Relaxed structures: TiRh

In TiRh, every Ti atom was replaced by Sc, Zr or Hf. Each began in the structure of TiRh, and the atoms and the lattice relaxed within its symmetry.

TiRh (P4/mmm), unstable to distortion according to a learned potential, relaxed in BLYP (VASP):
{"group": "P4/mmm", "cell": {"a": 3.002, "c": 3.463}, "sites": [["Rh", "1d", 0.5, 0.5, 0.5], ["Ti", "1a", 0, 0, 0]]}

TiRh (P4/mmm), unstable to distortion according to a learned potential, relaxed in vdW-DF3-opt2 (Quantum ESPRESSO):
{"group": "P4/mmm", "cell": {"a": 2.935, "c": 3.406}, "sites": [["Rh", "1d", 0.5, 0.5, 0.5], ["Ti", "1a", 0, 0, 0]]}

TiRh (P4/mmm), unstable to distortion according to a learned potential, relaxed in HSE06 (our DFT code):
{"group": "P4/mmm", "cell": {"a": 2.929, "c": 3.398}, "sites": [["Rh", "1d", 0.5, 0.5, 0.5], ["Ti", "1a", 0, 0, 0]]}

ScRh (P4/mmm), relaxed in r2SCAN (our DFT code):
{"group": "P4/mmm", "cell": {"a": 3.21, "c": 3.211}, "sites": [["Rh", "1d", 0.5, 0.5, 0.5], ["Sc", "1a", 0, 0, 0]]}

ScRh (started in P4/mmm), relaxed in PBEsol (our DFT code):
{"group": "Pm-3m", "cell": {"a": 3.186}, "sites": [["Rh", "1b", 0.5, 0.5, 0.5], ["Sc", "1a", 0, 0, 0]]}

ScRh (P4/mmm), relaxed in BLYP (VASP):
{"group": "P4/mmm", "cell": {"a": 3.272, "c": 3.275}, "sites": [["Rh", "1d", 0.5, 0.5, 0.5], ["Sc", "1a", 0, 0, 0]]}

ScRh (started in P4/mmm), relaxed in vdW-DF3-opt2 (Quantum ESPRESSO):
{"group": "Pm-3m", "cell": {"a": 3.2}, "sites": [["Rh", "1b", 0.5, 0.5, 0.5], ["Sc", "1a", 0, 0, 0]]}

ScRh (started in P4/mmm), relaxed in HSE06 (our DFT code):
{"group": "Pm-3m", "cell": {"a": 3.206}, "sites": [["Rh", "1b", 0.5, 0.5, 0.5], ["Sc", "1a", 0, 0, 0]]}

HfRh (P4/mmm), held on the lattice of TiRh, relaxed in r2SCAN (our DFT code):
{"group": "P4/mmm", "cell": {"a": 2.938, "c": 3.411}, "sites": [["Hf", "1a", 0, 0, 0], ["Rh", "1d", 0.5, 0.5, 0.5]]}

HfRh (P4/mmm), held on the lattice of TiRh, relaxed in PBEsol (our DFT code):
{"group": "P4/mmm", "cell": {"a": 2.918, "c": 3.393}, "sites": [["Hf", "1a", 0, 0, 0], ["Rh", "1d", 0.5, 0.5, 0.5]]}

HfRh (P4/mmm), held on the lattice of TiRh, relaxed in BLYP (VASP):
{"group": "P4/mmm", "cell": {"a": 3.002, "c": 3.463}, "sites": [["Hf", "1a", 0, 0, 0], ["Rh", "1d", 0.5, 0.5, 0.5]]}

HfRh (P4/mmm), held on the lattice of TiRh, relaxed in vdW-DF3-opt2 (Quantum ESPRESSO):
{"group": "P4/mmm", "cell": {"a": 2.935, "c": 3.405}, "sites": [["Hf", "1a", 0, 0, 0], ["Rh", "1d", 0.5, 0.5, 0.5]]}

HfRh (P4/mmm), held on the lattice of TiRh, relaxed in HSE06 (our DFT code):
{"group": "P4/mmm", "cell": {"a": 2.929, "c": 3.398}, "sites": [["Hf", "1a", 0, 0, 0], ["Rh", "1d", 0.5, 0.5, 0.5]]}
